Crystal record: RbMgCsF4 (I4mm)

This crystal was modelled from KMgTlF4 (I4mm) by replacing K by Rb, then replacing Tl by Cs.

Method
Our DFT code relaxed the cell in r2SCAN, with our DFT code's soft PAW datasets, plane waves to 500 eV, Gaussian smearing of 0.02 eV. That geometry also served for the hybrid HSE06 (our DFT code). A copy was also relaxed with PBEsol (our DFT code).

Computing times, on virtual CPUs of a shared AMD EPYC server
Method | k-points | One run
r2SCAN (our DFT code) | 6×6×6 | 33 s on 1 CPU
PBEsol (our DFT code) | 6×6×6 | 21 s on 1 CPU
r2SCAN+D3(BJ) (our DFT code) | 6×6×6 | 17 s on 1 CPU
TASK (VASP) | 6×6×6 | not given
HSE12 (VASP) | 4×4×4 | not given
HSE06 (our DFT code) | 4×4×4 | 43 s on 1 CPU
RPA@r2SCAN (VASP) | n/a | not given
HSE06+BSE (VASP) | 5×5×5 | not given
One run is the wall time to compute the 7-atom cell from scratch, at fixed geometry with those k-points, plus any analysis of its bands, orbitals and charges, which differs between methods. The time of a method with +BSE in its name includes its semilocal bands and screening, but not the run whose gap it borrows. The RPA's time for a cell covers about twenty starts of its program, on the primitive cell and several k-meshes, which count as one run.

Structure
data_RbMgCsF4
_symmetry_space_group_name_H-M 'I4mm'
_symmetry_Int_Tables_number 107
_cell_length_a 4.117
_cell_length_b 4.117
_cell_length_c 14.401
_cell_angle_alpha 90
_cell_angle_beta 90
_cell_angle_gamma 90
loop_
_atom_site_label
_atom_site_fract_x
_atom_site_fract_y
_atom_site_fract_z
F1 0 0 0.4922
F2 0 0 0.2172
F3 0 0.5 0.3564
Mg1 0 0 0.3549
Rb1 0 0 0.9953
Cs1 0 0 0.6989

Stability
At 0 K, r2SCAN finds no imaginary vibration at the zone centre. The RPA's numerical error is about 5 meV per atom in a crystal with a clear gap and 15 in one without, or at times three times that, so it doesn't resolve smaller differences. In RPA@r2SCAN (VASP), at the r2SCAN geometry, this crystal's formation energy from the elements is −3.339 eV/atom.

Properties
Property | r2SCAN | HSE06 | PBEsol
Band gap (eV) | 7.06 | 8.23 | 6.17
Formation energy (eV/atom) | −3.349 | n/a | −3.101
Volume per atom (Å³) | 17.44 | n/a | 17.28
Mean static permittivity | 6.1 | n/a | 6.8
Bulk modulus (GPa) | n/a | n/a | 37
Harmonic-mean electron mass (m_e) | 0.495 | n/a | 0.462

In r2SCAN the gap is indirect; the valence edge is mainly F p. TASK in the program VASP disagrees on the harmonic-mean electron mass, giving 0.722 m_e. Excitons were added by the Bethe-Salpeter equation (HSE06+BSE, in VASP), on PBEsol bands moved rigidly to the gap of HSE06. In tests, such excitons' binding energies lay up to 35% above those of published calculations. The ions are held still. In a polar crystal their screening weakens the real binding, at times severalfold if it is well under 1 eV. The equation's k-mesh and limited bands can put its refractive index 5% off, or 10% near the absorption edge. HSE06's gap is often 1 to 3 eV too narrow in a wide-gap crystal, and about 1 eV in a thin film, which puts the excitons too low by as much, and an index up to 15% too high. In HSE06+BSE, the lowest direct exciton's binding energy is 1.28 eV, the lowest bright exciton's energy is 7.17 eV and the mean refractive index at 589 nm is 1.56. The binding energy counts from the smallest direct gap, and that exciton is bright.